Relaxed structures: C22H25Br2NO2S2Si

In C22H25Br2NO2S2Si, every Si atom was replaced by Ge, Sn or Pb. Each began in the structure of C22H25Br2NO2S2Si, and the atoms and the lattice relaxed within its symmetry.

C22H25Br2NO2S2Si (P-1), relaxed in rVV10 (our DFT code):
{"group": "P-1", "cell": {"a": 8.856, "b": 9.059, "c": 15.811, "alpha": 88.92, "beta": 84.86, "gamma": 69.2}, "sites": [["Br", "2i", 0.0814, 0.2005, 0.1491], ["Br", "2i", 0.3466, 0.7145, 0.6907], ["C", "2i", 0.0039, 0.425, 0.3715], ["C", "2i", 0.0753, 0.934, 0.3723], ["C", "2i", 0.1102, 0.2617, 0.7849], ["C", "2i", 0.1367, 0.3969, 0.7354], ["C", "2i", 0.14, 0.392, 0.4263], ["C", "2i", 0.1802, 0.2603, 0.4764], ["C", "2i", 0.2072, 0.0469, 0.893], ["C", "2i", 0.2223, 0.5008, 0.424], ["C", "2i", 0.2344, 0.5768, 0.0041], ["C", "2i", 0.236, 0.1878, 0.8485], ["C", "2i", 0.2575, 0.1773, 0.2153], ["C", "2i", 0.3007, 0.8293, 0.0038], ["C", "2i", 0.3022, 0.6872, 0.9517], ["C", "2i", 0.3066, 0.2042, 0.5314], ["C", "2i", 0.3228, 0.06, 0.2711], ["C", "2i", 0.3234, 0.7254, 0.23], ["C", "2i", 0.3343, 0.0694, 0.5815], ["C", "2i", 0.3365, 0.961, 0.9528], ["C", "2i", 0.4573, 0.8449, 0.383], ["C", "2i", 0.4583, 0.0801, 0.3085], ["C", "2i", 0.4671, 0.0421, 0.6304], ["C", "2i", 0.4893, 0.2119, 0.2798], ["H", "2i", 0.0114, 0.9672, 0.6594], ["H", "2i", 0.0123, 0.6955, 0.1817], ["H", "2i", 0.0358, 0.8322, 0.3737], ["H", "2i", 0.0753, 0.9707, 0.4381], ["H", "2i", 0.0869, 0.0887, 0.9295], ["H", "2i", 0.1029, 0.19, 0.4731], ["H", "2i", 0.1051, 0.6369, 0.0251], ["H", "2i", 0.1132, 0.1699, 0.7395], ["H", "2i", 0.1205, 0.4999, 0.7756], ["H", "2i", 0.181, 0.8816, 0.0402], ["H", "2i", 0.2013, 0.9645, 0.8441], ["H", "2i", 0.2321, 0.2763, 0.8965], ["H", "2i", 0.2329, 0.7276, 0.8959], ["H", "2i", 0.2451, 0.471, 0.9675], ["H", "2i", 0.2457, 0.7745, 0.1785], ["H", "2i", 0.2567, 0.3618, 0.6998], ["H", "2i", 0.2603, 0.9959, 0.5817], ["H", "2i", 0.2959, 0.6239, 0.2561], ["H", "2i", 0.2991, 0.5371, 0.0613], ["H", "2i", 0.3463, 0.0479, 0.9978], ["H", "2i", 0.3591, 0.148, 0.8155], ["H", "2i", 0.3894, 0.7862, 0.0515], ["H", "2i", 0.4275, 0.6207, 0.9258], ["H", "2i", 0.4504, 0.6845, 0.2032], ["H", "2i", 0.4556, 0.9124, 0.9159], ["N", "2i", 0.2867, 0.5932, 0.4219], ["O", "2i", 0.0127, 0.4432, 0.6744], ["O", "2i", 0.08, 0.6565, 0.6318], ["S", "2i", 0.3536, 0.3154, 0.2071], ["S", "2i", 0.4504, 0.2935, 0.5453], ["Si", "2i", 0.2834, 0.8794, 0.315]]}

C22H25Br2NO2S2Ge (P-1), relaxed in rVV10 (our DFT code):
{"group": "P-1", "cell": {"a": 8.943, "b": 9.107, "c": 15.738, "alpha": 89.28, "beta": 85.26, "gamma": 69.51}, "sites": [["Br", "2i", 0.082, 0.2008, 0.1491], ["Br", "2i", 0.3464, 0.7207, 0.6906], ["C", "2i", 0.0029, 0.4201, 0.3711], ["C", "2i", 0.0683, 0.9292, 0.3808], ["C", "2i", 0.1124, 0.2687, 0.785], ["C", "2i", 0.1385, 0.3885, 0.4257], ["C", "2i", 0.1392, 0.4023, 0.735], ["C", "2i", 0.1804, 0.2575, 0.4756], ["C", "2i", 0.2092, 0.0527, 0.8915], ["C", "2i", 0.2198, 0.4974, 0.4232], ["C", "2i", 0.2372, 0.1942, 0.8486], ["C", "2i", 0.2398, 0.583, 0.0023], ["C", "2i", 0.2585, 0.1753, 0.2147], ["C", "2i", 0.3004, 0.8372, 0.003], ["C", "2i", 0.3007, 0.6968, 0.9498], ["C", "2i", 0.3061, 0.2038, 0.5307], ["C", "2i", 0.3166, 0.713, 0.2255], ["C", "2i", 0.3227, 0.0587, 0.2701], ["C", "2i", 0.3357, 0.9686, 0.9525], ["C", "2i", 0.3357, 0.0704, 0.5813], ["C", "2i", 0.458, 0.076, 0.3083], ["C", "2i", 0.4607, 0.8406, 0.3836], ["C", "2i", 0.4674, 0.0452, 0.6305], ["C", "2i", 0.49, 0.2068, 0.2797], ["Ge", "2i", 0.2776, 0.8728, 0.3149], ["H", "2i", 0.0081, 0.6878, 0.1811], ["H", "2i", 0.012, 0.9569, 0.6396], ["H", "2i", 0.0186, 0.8372, 0.3712], ["H", "2i", 0.0862, 0.935, 0.4485], ["H", "2i", 0.0894, 0.0921, 0.9268], ["H", "2i", 0.105, 0.186, 0.4724], ["H", "2i", 0.1134, 0.1775, 0.7394], ["H", "2i", 0.1142, 0.6406, 0.0275], ["H", "2i", 0.1247, 0.5047, 0.7754], ["H", "2i", 0.1826, 0.8885, 0.0396], ["H", "2i", 0.2059, 0.9708, 0.8412], ["H", "2i", 0.2273, 0.738, 0.8954], ["H", "2i", 0.2334, 0.2811, 0.8977], ["H", "2i", 0.2402, 0.7636, 0.1739], ["H", "2i", 0.2458, 0.4807, 0.9639], ["H", "2i", 0.2572, 0.3664, 0.699], ["H", "2i", 0.2635, 0.9959, 0.5815], ["H", "2i", 0.2871, 0.6146, 0.2527], ["H", "2i", 0.311, 0.5393, 0.057], ["H", "2i", 0.344, 0.0554, 0.9983], ["H", "2i", 0.3586, 0.1562, 0.8154], ["H", "2i", 0.3888, 0.7941, 0.0507], ["H", "2i", 0.4231, 0.6338, 0.9214], ["H", "2i", 0.4426, 0.6727, 0.2001], ["H", "2i", 0.454, 0.9213, 0.9165], ["N", "2i", 0.2848, 0.5886, 0.4213], ["O", "2i", 0.0156, 0.4481, 0.6742], ["O", "2i", 0.0794, 0.6621, 0.6325], ["S", "2i", 0.3562, 0.3109, 0.2069], ["S", "2i", 0.4472, 0.2951, 0.5445]]}

C22H25Br2NO2S2Ge (P-1), relaxed in r2SCAN+D3(BJ) (our DFT code):
{"group": "P-1", "cell": {"a": 9.017, "b": 9.089, "c": 15.828, "alpha": 88.94, "beta": 85.33, "gamma": 69.99}, "sites": [["Br", "2i", 0.0916, 0.2061, 0.157], ["Br", "2i", 0.3427, 0.7227, 0.6876], ["C", "2i", 0.0054, 0.4261, 0.3737], ["C", "2i", 0.0799, 0.9297, 0.387], ["C", "2i", 0.1138, 0.2634, 0.7792], ["C", "2i", 0.1364, 0.3981, 0.7294], ["C", "2i", 0.1411, 0.3928, 0.4263], ["C", "2i", 0.1806, 0.2627, 0.476], ["C", "2i", 0.2106, 0.0556, 0.8881], ["C", "2i", 0.2242, 0.4993, 0.4221], ["C", "2i", 0.2379, 0.1938, 0.8419], ["C", "2i", 0.2512, 0.5908, 0.009], ["C", "2i", 0.2641, 0.1794, 0.222], ["C", "2i", 0.2974, 0.7082, 0.9525], ["C", "2i", 0.301, 0.849, 0.0022], ["C", "2i", 0.3054, 0.207, 0.5298], ["C", "2i", 0.3104, 0.7284, 0.2291], ["C", "2i", 0.326, 0.0624, 0.2769], ["C", "2i", 0.3333, 0.0728, 0.579], ["C", "2i", 0.3361, 0.9763, 0.9487], ["C", "2i", 0.4614, 0.0776, 0.3135], ["C", "2i", 0.4636, 0.841, 0.3862], ["C", "2i", 0.4643, 0.0453, 0.627], ["C", "2i", 0.4948, 0.2072, 0.2847], ["Ge", "2i", 0.2814, 0.8772, 0.32], ["H", "2i", 0.0038, 0.048, 0.3731], ["H", "2i", 0.0042, 0.6967, 0.1872], ["H", "2i", 0.0243, 0.8451, 0.3726], ["H", "2i", 0.0937, 0.096, 0.9234], ["H", "2i", 0.1019, 0.92, 0.4538], ["H", "2i", 0.104, 0.1932, 0.4736], ["H", "2i", 0.1162, 0.1716, 0.7348], ["H", "2i", 0.1255, 0.4982, 0.7695], ["H", "2i", 0.1305, 0.6426, 0.0383], ["H", "2i", 0.1868, 0.9014, 0.039], ["H", "2i", 0.2059, 0.9713, 0.8408], ["H", "2i", 0.2154, 0.747, 0.9027], ["H", "2i", 0.2358, 0.283, 0.8881], ["H", "2i", 0.2374, 0.7873, 0.1787], ["H", "2i", 0.2502, 0.3648, 0.692], ["H", "2i", 0.2567, 0.4869, 0.9736], ["H", "2i", 0.2605, 0.9998, 0.5788], ["H", "2i", 0.2741, 0.6321, 0.2527], ["H", "2i", 0.3298, 0.5523, 0.0601], ["H", "2i", 0.3468, 0.0652, 0.9911], ["H", "2i", 0.3563, 0.1548, 0.8085], ["H", "2i", 0.3896, 0.8077, 0.0486], ["H", "2i", 0.4141, 0.6507, 0.9195], ["H", "2i", 0.4338, 0.6841, 0.204], ["H", "2i", 0.4513, 0.9271, 0.9125], ["N", "2i", 0.2899, 0.5888, 0.4181], ["O", "2i", 0.0113, 0.445, 0.6721], ["O", "2i", 0.0785, 0.6533, 0.6278], ["S", "2i", 0.363, 0.3121, 0.2137], ["S", "2i", 0.4457, 0.2956, 0.5437]]}

C22H25Br2NO2S2Ge (P-1), relaxed in HSE06+D3(BJ) (our DFT code):
{"group": "P-1", "cell": {"a": 9.024, "b": 9.11, "c": 15.906, "alpha": 88.59, "beta": 85.65, "gamma": 69.85}, "sites": [["Br", "2i", 0.0981, 0.2091, 0.1549], ["Br", "2i", 0.3416, 0.7243, 0.6856], ["C", "2i", 0.0062, 0.4266, 0.3724], ["C", "2i", 0.0813, 0.9328, 0.3838], ["C", "2i", 0.1132, 0.2633, 0.7796], ["C", "2i", 0.1355, 0.3979, 0.73], ["C", "2i", 0.1415, 0.3936, 0.4254], ["C", "2i", 0.1815, 0.2639, 0.4747], ["C", "2i", 0.2086, 0.0543, 0.8877], ["C", "2i", 0.2239, 0.5005, 0.4218], ["C", "2i", 0.2371, 0.1918, 0.8422], ["C", "2i", 0.245, 0.5884, 0.0049], ["C", "2i", 0.2683, 0.1808, 0.2211], ["C", "2i", 0.2953, 0.705, 0.9507], ["C", "2i", 0.2958, 0.8451, 0.0006], ["C", "2i", 0.3063, 0.2076, 0.5291], ["C", "2i", 0.3156, 0.7298, 0.2291], ["C", "2i", 0.3287, 0.0638, 0.2761], ["C", "2i", 0.3327, 0.9724, 0.9486], ["C", "2i", 0.3333, 0.0736, 0.5778], ["C", "2i", 0.4631, 0.0783, 0.3139], ["C", "2i", 0.4638, 0.0451, 0.6264], ["C", "2i", 0.4643, 0.8422, 0.3862], ["C", "2i", 0.4971, 0.2069, 0.2857], ["Ge", "2i", 0.2833, 0.8792, 0.3187], ["H", "2i", 0.0045, 0.6968, 0.1873], ["H", "2i", 0.0051, 0.0501, 0.3678], ["H", "2i", 0.0264, 0.8475, 0.3709], ["H", "2i", 0.0918, 0.0952, 0.9221], ["H", "2i", 0.102, 0.9269, 0.4506], ["H", "2i", 0.1058, 0.1942, 0.4718], ["H", "2i", 0.115, 0.1726, 0.7354], ["H", "2i", 0.1236, 0.6409, 0.0322], ["H", "2i", 0.1251, 0.497, 0.77], ["H", "2i", 0.1804, 0.8971, 0.0355], ["H", "2i", 0.203, 0.9714, 0.8405], ["H", "2i", 0.2176, 0.7439, 0.899], ["H", "2i", 0.2359, 0.2798, 0.8882], ["H", "2i", 0.2402, 0.7857, 0.1789], ["H", "2i", 0.2496, 0.3644, 0.6936], ["H", "2i", 0.2506, 0.4862, 0.9687], ["H", "2i", 0.2606, 0.0011, 0.5771], ["H", "2i", 0.2852, 0.6305, 0.2531], ["H", "2i", 0.3209, 0.547, 0.0571], ["H", "2i", 0.3435, 0.0594, 0.9916], ["H", "2i", 0.3552, 0.1525, 0.8095], ["H", "2i", 0.3819, 0.8038, 0.0483], ["H", "2i", 0.4137, 0.647, 0.9206], ["H", "2i", 0.4386, 0.6903, 0.204], ["H", "2i", 0.4481, 0.9231, 0.9136], ["N", "2i", 0.2892, 0.5893, 0.4187], ["O", "2i", 0.0119, 0.445, 0.6729], ["O", "2i", 0.0758, 0.6534, 0.6292], ["S", "2i", 0.3675, 0.312, 0.214], ["S", "2i", 0.4455, 0.2949, 0.5439]]}

C22H25Br2NO2S2Sn (P-1), relaxed in rVV10 (our DFT code):
{"group": "P-1", "cell": {"a": 9.117, "b": 9.172, "c": 15.987, "alpha": 89.56, "beta": 86.4, "gamma": 68.99}, "sites": [["Br", "2i", 0.0897, 0.2058, 0.1486], ["Br", "2i", 0.3438, 0.7385, 0.6858], ["C", "2i", 0.0011, 0.5842, 0.6306], ["C", "2i", 0.0433, 0.9247, 0.3915], ["C", "2i", 0.1286, 0.271, 0.782], ["C", "2i", 0.1363, 0.3861, 0.4213], ["C", "2i", 0.1502, 0.4066, 0.7345], ["C", "2i", 0.1817, 0.2576, 0.472], ["C", "2i", 0.2163, 0.4932, 0.4149], ["C", "2i", 0.2179, 0.0574, 0.8876], ["C", "2i", 0.2442, 0.5872, 0.9934], ["C", "2i", 0.2508, 0.1948, 0.8458], ["C", "2i", 0.2635, 0.1724, 0.2164], ["C", "2i", 0.2959, 0.6958, 0.2126], ["C", "2i", 0.2966, 0.8431, 0.9983], ["C", "2i", 0.3022, 0.7029, 0.9445], ["C", "2i", 0.3069, 0.2078, 0.5265], ["C", "2i", 0.3205, 0.0564, 0.2721], ["C", "2i", 0.3369, 0.9717, 0.951], ["C", "2i", 0.3421, 0.0753, 0.577], ["C", "2i", 0.4554, 0.0666, 0.3121], ["C", "2i", 0.4647, 0.8282, 0.3871], ["C", "2i", 0.4708, 0.0545, 0.6267], ["C", "2i", 0.4927, 0.1929, 0.2841], ["H", "2i", 0.0103, 0.3124, 0.8143], ["H", "2i", 0.0177, 0.1534, 0.6246], ["H", "2i", 0.0279, 0.9531, 0.6196], ["H", "2i", 0.0739, 0.907, 0.4569], ["H", "2i", 0.0986, 0.1013, 0.9194], ["H", "2i", 0.1094, 0.1851, 0.4703], ["H", "2i", 0.12, 0.6426, 0.0165], ["H", "2i", 0.1308, 0.1812, 0.7361], ["H", "2i", 0.1387, 0.5064, 0.7753], ["H", "2i", 0.1779, 0.8958, 0.0301], ["H", "2i", 0.2147, 0.9756, 0.8381], ["H", "2i", 0.2318, 0.7436, 0.8896], ["H", "2i", 0.2404, 0.6119, 0.2308], ["H", "2i", 0.2411, 0.7627, 0.1587], ["H", "2i", 0.2485, 0.281, 0.8941], ["H", "2i", 0.2532, 0.4861, 0.9542], ["H", "2i", 0.263, 0.3731, 0.6972], ["H", "2i", 0.2758, 0.9977, 0.5764], ["H", "2i", 0.3133, 0.5427, 0.0482], ["H", "2i", 0.3436, 0.0574, 0.9972], ["H", "2i", 0.3704, 0.1529, 0.8148], ["H", "2i", 0.3785, 0.8001, 0.0485], ["H", "2i", 0.4222, 0.635, 0.1974], ["H", "2i", 0.4239, 0.6421, 0.9189], ["H", "2i", 0.4551, 0.9216, 0.9188], ["N", "2i", 0.2814, 0.5821, 0.4091], ["O", "2i", 0.0222, 0.4551, 0.6772], ["O", "2i", 0.0829, 0.6649, 0.6308], ["S", "2i", 0.3665, 0.2997, 0.2098], ["S", "2i", 0.4402, 0.3038, 0.5412], ["Sn", "2i", 0.2624, 0.856, 0.316]]}

C22H25Br2NO2S2Sn (P-1), relaxed in HSE06+D3(BJ) (our DFT code):
{"group": "P-1", "cell": {"a": 9.146, "b": 9.184, "c": 16.032, "alpha": 88.53, "beta": 86.59, "gamma": 69.33}, "sites": [["Br", "2i", 0.099, 0.208, 0.1515], ["Br", "2i", 0.3462, 0.7389, 0.6839], ["C", "2i", 0.0006, 0.4186, 0.3695], ["C", "2i", 0.0523, 0.9263, 0.3904], ["C", "2i", 0.1262, 0.2699, 0.7807], ["C", "2i", 0.137, 0.3882, 0.4212], ["C", "2i", 0.1465, 0.4052, 0.7325], ["C", "2i", 0.1822, 0.2604, 0.4714], ["C", "2i", 0.2158, 0.4957, 0.4149], ["C", "2i", 0.2171, 0.0575, 0.886], ["C", "2i", 0.2445, 0.591, 0.9941], ["C", "2i", 0.2488, 0.194, 0.8433], ["C", "2i", 0.2679, 0.1741, 0.219], ["C", "2i", 0.2963, 0.8442, 0.9968], ["C", "2i", 0.2993, 0.7036, 0.2176], ["C", "2i", 0.3005, 0.7065, 0.9447], ["C", "2i", 0.307, 0.2094, 0.5258], ["C", "2i", 0.3242, 0.0575, 0.2746], ["C", "2i", 0.3359, 0.972, 0.9488], ["C", "2i", 0.3404, 0.0771, 0.5757], ["C", "2i", 0.4576, 0.0676, 0.3144], ["C", "2i", 0.4666, 0.8296, 0.389], ["C", "2i", 0.4689, 0.0543, 0.6249], ["C", "2i", 0.4939, 0.1938, 0.2866], ["H", "2i", 0.0092, 0.151, 0.6241], ["H", "2i", 0.0103, 0.3099, 0.8129], ["H", "2i", 0.018, 0.9531, 0.6227], ["H", "2i", 0.0798, 0.9117, 0.4558], ["H", "2i", 0.1003, 0.1, 0.9177], ["H", "2i", 0.1105, 0.1883, 0.4699], ["H", "2i", 0.1225, 0.6448, 0.017], ["H", "2i", 0.1268, 0.182, 0.7358], ["H", "2i", 0.1364, 0.503, 0.7725], ["H", "2i", 0.1797, 0.8956, 0.0279], ["H", "2i", 0.2126, 0.9772, 0.8378], ["H", "2i", 0.2299, 0.7471, 0.8903], ["H", "2i", 0.2426, 0.7692, 0.1638], ["H", "2i", 0.2475, 0.6173, 0.236], ["H", "2i", 0.2487, 0.2785, 0.8903], ["H", "2i", 0.2525, 0.4914, 0.9561], ["H", "2i", 0.2581, 0.3727, 0.6963], ["H", "2i", 0.2732, 0.0013, 0.5755], ["H", "2i", 0.314, 0.5466, 0.0484], ["H", "2i", 0.3441, 0.0561, 0.9937], ["H", "2i", 0.3657, 0.1532, 0.8121], ["H", "2i", 0.3777, 0.8014, 0.0467], ["H", "2i", 0.4202, 0.6476, 0.9194], ["H", "2i", 0.4238, 0.6462, 0.2019], ["H", "2i", 0.4517, 0.923, 0.9168], ["N", "2i", 0.2792, 0.5841, 0.4096], ["O", "2i", 0.0214, 0.4535, 0.6761], ["O", "2i", 0.0785, 0.6621, 0.6309], ["S", "2i", 0.3691, 0.3004, 0.2132], ["S", "2i", 0.4389, 0.3024, 0.5402], ["Sn", "2i", 0.2673, 0.8587, 0.3182]]}

C22H25Br2NO2S2Pb (P-1), relaxed in rVV10 (our DFT code):
{"group": "P-1", "cell": {"a": 9.216, "b": 9.243, "c": 15.957, "alpha": 90.67, "beta": 92.12, "gamma": 111.31}, "sites": [["Br", "2i", 0.0896, 0.7863, 0.8549], ["Br", "2i", 0.3437, 0.2545, 0.3178], ["C", "2i", 0.0016, 0.4129, 0.369], ["C", "2i", 0.0361, 0.0756, 0.6045], ["C", "2i", 0.1323, 0.7239, 0.2189], ["C", "2i", 0.136, 0.6161, 0.5789], ["C", "2i", 0.1545, 0.5911, 0.2661], ["C", "2i", 0.183, 0.7431, 0.5282], ["C", "2i", 0.2152, 0.5104, 0.5849], ["C", "2i", 0.2196, 0.9365, 0.1144], ["C", "2i", 0.2548, 0.8026, 0.1553], ["C", "2i", 0.2576, 0.4111, 0.0155], ["C", "2i", 0.2625, 0.8242, 0.785], ["C", "2i", 0.2884, 0.3098, 0.7978], ["C", "2i", 0.2991, 0.1517, 0.0056], ["C", "2i", 0.3047, 0.2895, 0.0621], ["C", "2i", 0.3085, 0.7921, 0.4733], ["C", "2i", 0.3177, 0.9398, 0.7299], ["C", "2i", 0.3379, 0.0233, 0.0505], ["C", "2i", 0.3453, 0.9235, 0.4234], ["C", "2i", 0.4528, 0.9346, 0.6879], ["C", "2i", 0.4638, 0.1727, 0.6147], ["C", "2i", 0.4738, 0.9441, 0.3727], ["C", "2i", 0.4921, 0.8107, 0.7141], ["H", "2i", 0.0163, 0.6797, 0.1866], ["H", "2i", 0.0252, 0.8481, 0.3781], ["H", "2i", 0.0329, 0.0472, 0.3871], ["H", "2i", 0.0792, 0.0998, 0.5413], ["H", "2i", 0.1021, 0.8899, 0.0832], ["H", "2i", 0.1117, 0.8151, 0.5304], ["H", "2i", 0.1307, 0.8124, 0.2654], ["H", "2i", 0.1374, 0.3607, 0.9887], ["H", "2i", 0.1457, 0.4917, 0.2251], ["H", "2i", 0.182, 0.0997, 0.9743], ["H", "2i", 0.214, 0.0175, 0.1644], ["H", "2i", 0.2291, 0.2475, 0.1154], ["H", "2i", 0.2329, 0.2412, 0.8509], ["H", "2i", 0.2339, 0.3921, 0.7796], ["H", "2i", 0.2564, 0.718, 0.1064], ["H", "2i", 0.2641, 0.5084, 0.0576], ["H", "2i", 0.2652, 0.6269, 0.3033], ["H", "2i", 0.2804, 0.0008, 0.4252], ["H", "2i", 0.3344, 0.4595, 0.9636], ["H", "2i", 0.3449, 0.9389, 0.003], ["H", "2i", 0.3722, 0.8478, 0.1863], ["H", "2i", 0.3812, 0.1957, 0.9551], ["H", "2i", 0.4141, 0.368, 0.8102], ["H", "2i", 0.4236, 0.3452, 0.09], ["H", "2i", 0.4546, 0.0734, 0.0819], ["N", "2i", 0.2804, 0.4234, 0.5903], ["O", "2i", 0.0257, 0.5419, 0.3236], ["O", "2i", 0.0814, 0.3319, 0.3674], ["Pb", "2i", 0.2515, 0.1436, 0.6888], ["S", "2i", 0.368, 0.7016, 0.7887], ["S", "2i", 0.4403, 0.6967, 0.457]]}

C22H25Br2NO2S2Pb (P-1), relaxed in r2SCAN+D3(BJ) (VASP):
{"group": "P-1", "cell": {"a": 9.177, "b": 9.242, "c": 15.85, "alpha": 90.04, "beta": 92.45, "gamma": 110.99}, "sites": [["Br", "2i", 0.0915, 0.7875, 0.8524], ["Br", "2i", 0.3463, 0.2556, 0.3171], ["C", "2i", 0.0006, 0.4146, 0.3688], ["C", "2i", 0.0423, 0.0783, 0.6041], ["C", "2i", 0.1299, 0.7246, 0.2187], ["C", "2i", 0.1367, 0.6153, 0.5792], ["C", "2i", 0.1527, 0.5927, 0.2668], ["C", "2i", 0.183, 0.7425, 0.5288], ["C", "2i", 0.2155, 0.5095, 0.5851], ["C", "2i", 0.22, 0.9374, 0.1145], ["C", "2i", 0.2535, 0.8028, 0.1558], ["C", "2i", 0.2566, 0.4067, 0.0131], ["C", "2i", 0.2626, 0.8241, 0.7834], ["C", "2i", 0.2915, 0.307, 0.794], ["C", "2i", 0.3017, 0.1509, 0.0049], ["C", "2i", 0.3049, 0.2867, 0.0608], ["C", "2i", 0.3081, 0.792, 0.4739], ["C", "2i", 0.3186, 0.9408, 0.7284], ["C", "2i", 0.3397, 0.0231, 0.0512], ["C", "2i", 0.3438, 0.9234, 0.4238], ["C", "2i", 0.4535, 0.9343, 0.6871], ["C", "2i", 0.465, 0.1723, 0.6135], ["C", "2i", 0.4724, 0.9444, 0.3734], ["C", "2i", 0.4911, 0.8094, 0.7137], ["H", "2i", 0.0149, 0.6809, 0.1856], ["H", "2i", 0.0183, 0.8444, 0.38], ["H", "2i", 0.028, 0.0429, 0.3863], ["H", "2i", 0.0834, 0.0996, 0.5403], ["H", "2i", 0.1033, 0.893, 0.0825], ["H", "2i", 0.1115, 0.8141, 0.5314], ["H", "2i", 0.127, 0.8121, 0.2646], ["H", "2i", 0.1371, 0.3558, 0.9856], ["H", "2i", 0.1453, 0.4944, 0.2264], ["H", "2i", 0.1856, 0.0997, 0.9728], ["H", "2i", 0.2142, 0.0172, 0.1643], ["H", "2i", 0.2291, 0.244, 0.1139], ["H", "2i", 0.2344, 0.2408, 0.8476], ["H", "2i", 0.2393, 0.3906, 0.7744], ["H", "2i", 0.2557, 0.7195, 0.107], ["H", "2i", 0.261, 0.5027, 0.0546], ["H", "2i", 0.2628, 0.6285, 0.3044], ["H", "2i", 0.2782, 0, 0.4255], ["H", "2i", 0.3334, 0.4554, 0.9612], ["H", "2i", 0.3481, 0.9393, 0.0045], ["H", "2i", 0.37, 0.8459, 0.1876], ["H", "2i", 0.3846, 0.1952, 0.9549], ["H", "2i", 0.4167, 0.3634, 0.8075], ["H", "2i", 0.423, 0.3423, 0.0891], ["H", "2i", 0.4552, 0.0721, 0.0837], ["N", "2i", 0.2803, 0.422, 0.5907], ["O", "2i", 0.0247, 0.5434, 0.3239], ["O", "2i", 0.0803, 0.3338, 0.3671], ["Pb", "2i", 0.2553, 0.144, 0.6871], ["S", "2i", 0.3661, 0.7013, 0.7871], ["S", "2i", 0.4393, 0.6981, 0.4577]]}
